Crystal record: Hf4Nb4NiPd3 (I4mm)

This crystal was derived from HfNbPd (P4/nmm) by replacing 25% of the Pd by Ni in an ordered pattern.

Structure relaxed by r2SCAN in our DFT code. Also run on that structure: the hybrid HSE06 (our DFT code). Relaxed separately: PBEsol (our DFT code) and the machine-learned potential SevenNet-0.

Computing times, on virtual CPUs of a shared AMD EPYC server
Method | k-points | One run
r2SCAN (our DFT code) | 7×7×7 | 3.6 min on 1 CPU
r2SCAN (VASP) | 7×7×7 | not given
PBEsol (our DFT code) | 7×7×7 | 1.8 min on 1 CPU
rMS-RPBEl (VASP) | 7×7×7 | not given
HISS (our DFT code) | 7×7×7 | 2.8 min on 16 CPUs
HSE06 (our DFT code) | 7×7×7 | 2 min on 16 CPUs
SevenNet-0 | n/a | under 1 s on 1 CPU
One run is the wall time to compute the 12-atom cell from scratch, at fixed geometry with those k-points, plus any analysis of its bands, orbitals and charges, which differs between methods.

The properties listed below are for a state with no moment on Ni. HSE06 tends to make a metal's bands too wide and its moments too large, so a GGA is often nearer to measurement. The density of states is a broadened average over interpolated bands, and can be 20% or more from the value at the Fermi level itself.

Property | Method and value
Formation energy (eV/atom) | r2SCAN gives −0.372, PBEsol gives −0.374, SevenNet-0 gives −0.374
Volume per atom (Å³) | r2SCAN gives 17.78, PBEsol gives 17.32, SevenNet-0 gives 18.02
Bulk modulus (GPa) | PBEsol gives 160
Density of states within 0.4 eV of E_F (states/eV per atom) | r2SCAN gives 0.75, HSE06 gives 0.62, PBEsol gives 0.78
Shear modulus (GPa) | PBEsol gives 57
Debye temperature from elasticity (K) | PBEsol gives 286

It has no band gap in r2SCAN, and the states at the Fermi level are mainly Nb d and Hf d. It has none in HISS or HSE06 either.

At 0 K, PBEsol finds no imaginary vibration at the zone centre, though SevenNet-0 finds it unstable against strain. Its r2SCAN energy of mixing from HfNbPd and HfNbNi in the P4/nmm structure is +10 meV/atom.

The crystal is tetragonal, I4mm (No. 107), with a = 4.805 Å, c = 18.489 Å. Its sites are Nb 2a (0, 0, 0.0382), 2a (0, 0, 0.5361), 4b (0, 1/2, 0.4644); Ni 2a (0, 0, 0.2036); Pd 2a (0, 0, 0.7079), 4b (0, 1/2, 0.2912); Hf 2a (0, 0, 0.8649), 2a (0, 0, 0.3623), 4b (0, 1/2, 0.1378).